Relaxed structures: BaAg3In4

In BaAg3In4, one Ba atom in 4 was replaced by Rb or Cs. All runs used one cell of 32 atoms, in which the atoms and the lattice relaxed.

BaAg3In4 (P4/mmm), relaxed in r2SCAN (our DFT code):
{"group": "P4/mmm", "cell": {"a": 4.761, "c": 9.126}, "sites": [["Ag", "1b", 0, 0, 0.5], ["Ag", "2h", 0.5, 0.5, 0.1515], ["Ba", "1a", 0, 0, 0], ["In", "4i", 0, 0.5, 0.3262]]}

BaAg3In4 (P4/mmm), relaxed in PBEsol (our DFT code):
{"group": "P4/mmm", "cell": {"a": 4.658, "c": 9.189}, "sites": [["Ag", "1b", 0, 0, 0.5], ["Ag", "2h", 0.5, 0.5, 0.1483], ["Ba", "1a", 0, 0, 0], ["In", "4i", 0, 0.5, 0.3244]]}

BaAg3In4 (P4/mmm), relaxed in optPBE-vdW (VASP):
{"group": "P4/mmm", "cell": {"a": 4.818, "c": 9.342}, "sites": [["Ag", "1b", 0, 0, 0.5], ["Ag", "2h", 0.5, 0.5, 0.1481], ["Ba", "1a", 0, 0, 0], ["In", "4i", 0, 0.5, 0.325]]}

BaAg3In4 (P4/mmm), relaxed in HSE06 (our DFT code):
{"group": "P4/mmm", "cell": {"a": 4.778, "c": 9.23}, "sites": [["Ag", "1b", 0, 0, 0.5], ["Ag", "2h", 0.5, 0.5, 0.1512], ["Ba", "1a", 0, 0, 0], ["In", "4i", 0, 0.5, 0.3272]]}

Rb substituting for Ba in BaAg3In4 (P4/mmm), 1 in 4, relaxed in r2SCAN (our DFT code):
{"group": "I4/mmm", "cell": {"a": 9.484, "c": 18.447}, "sites": [["Ag", "4d", 0, 0.5, 0.25], ["Ag", "4e", 0, 0, 0.2526], ["Ag", "16m", 0.2488, 0.2488, 0.4245], ["Ba", "2b", 0, 0, 0.5], ["Ba", "4c", 0, 0.5, 0], ["In", "16n", 0, 0.2484, 0.1635], ["In", "16n", 0, 0.2521, 0.3372], ["Rb", "2a", 0, 0, 0]]}

Rb substituting for Ba in BaAg3In4 (P4/mmm), 1 in 4, relaxed in PBEsol (our DFT code):
{"group": "I4/mmm", "cell": {"a": 9.322, "c": 18.444}, "sites": [["Ag", "4d", 0, 0.5, 0.25], ["Ag", "4e", 0, 0, 0.2516], ["Ag", "16m", 0.2483, 0.2483, 0.4256], ["Ba", "2b", 0, 0, 0.5], ["Ba", "4c", 0, 0.5, 0], ["In", "16n", 0, 0.2488, 0.1623], ["In", "16n", 0, 0.2516, 0.3376], ["Rb", "2a", 0, 0, 0]]}

Rb substituting for Ba in BaAg3In4 (P4/mmm), 1 in 4, relaxed in optPBE-vdW (VASP):
{"group": "I4/mmm", "cell": {"a": 9.646, "c": 18.766}, "sites": [["Ag", "4d", 0, 0.5, 0.25], ["Ag", "4e", 0, 0, 0.2513], ["Ag", "16m", 0.2476, 0.2476, 0.4257], ["Ba", "2b", 0, 0, 0.5], ["Ba", "4c", 0, 0.5, 0], ["In", "16n", 0, 0.2491, 0.1625], ["In", "16n", 0, 0.2514, 0.337], ["Rb", "2a", 0, 0, 0]]}

Rb substituting for Ba in BaAg3In4 (P4/mmm), 1 in 4, relaxed in HSE06 (our DFT code):
{"group": "I4/mmm", "cell": {"a": 9.51, "c": 18.718}, "sites": [["Ag", "4d", 0, 0.5, 0.25], ["Ag", "4e", 0, 0, 0.2531], ["Ag", "16m", 0.2489, 0.2489, 0.4247], ["Ba", "2b", 0, 0, 0.5], ["Ba", "4c", 0, 0.5, 0], ["In", "16n", 0, 0.2481, 0.1642], ["In", "16n", 0, 0.2524, 0.3369], ["Rb", "2a", 0, 0, 0]]}

Cs substituting for Ba in BaAg3In4 (P4/mmm), 1 in 4, relaxed in r2SCAN (our DFT code):
{"group": "I4/mmm", "cell": {"a": 9.546, "c": 18.382}, "sites": [["Ag", "4d", 0, 0.5, 0.25], ["Ag", "4e", 0, 0, 0.252], ["Ag", "16m", 0.2473, 0.2473, 0.4238], ["Ba", "2b", 0, 0, 0.5], ["Ba", "4c", 0, 0.5, 0], ["Cs", "2a", 0, 0, 0], ["In", "16n", 0, 0.2499, 0.1643], ["In", "16n", 0, 0.2521, 0.3368]]}

Cs substituting for Ba in BaAg3In4 (P4/mmm), 1 in 4, relaxed in PBEsol (our DFT code):
{"group": "I4/mmm", "cell": {"a": 9.385, "c": 18.338}, "sites": [["Ag", "4d", 0, 0.5, 0.25], ["Ag", "4e", 0, 0, 0.2508], ["Ag", "16m", 0.247, 0.247, 0.4249], ["Ba", "2b", 0, 0, 0.5], ["Ba", "4c", 0, 0.5, 0], ["Cs", "2a", 0, 0, 0], ["In", "16n", 0, 0.2503, 0.1629], ["In", "16n", 0, 0.2514, 0.3371]]}

Cs substituting for Ba in BaAg3In4 (P4/mmm), 1 in 4, relaxed in optPBE-vdW (VASP):
{"group": "I4/mmm", "cell": {"a": 9.682, "c": 18.778}, "sites": [["Ag", "4d", 0, 0.5, 0.25], ["Ag", "4e", 0, 0, 0.25], ["Ag", "16m", 0.2455, 0.2455, 0.4254], ["Ba", "2b", 0, 0, 0.5], ["Ba", "4c", 0, 0.5, 0], ["Cs", "2a", 0, 0, 0], ["In", "16n", 0, 0.2511, 0.1628], ["In", "16n", 0, 0.2511, 0.3364]]}

Cs substituting for Ba in BaAg3In4 (P4/mmm), 1 in 4, relaxed in HSE06 (our DFT code):
{"group": "I4/mmm", "cell": {"a": 9.58, "c": 18.616}, "sites": [["Ag", "4d", 0, 0.5, 0.25], ["Ag", "4e", 0, 0, 0.2527], ["Ag", "16m", 0.2474, 0.2474, 0.4239], ["Ba", "2b", 0, 0, 0.5], ["Ba", "4c", 0, 0.5, 0], ["Cs", "2a", 0, 0, 0], ["In", "16n", 0, 0.2496, 0.165], ["In", "16n", 0, 0.2526, 0.3365]]}
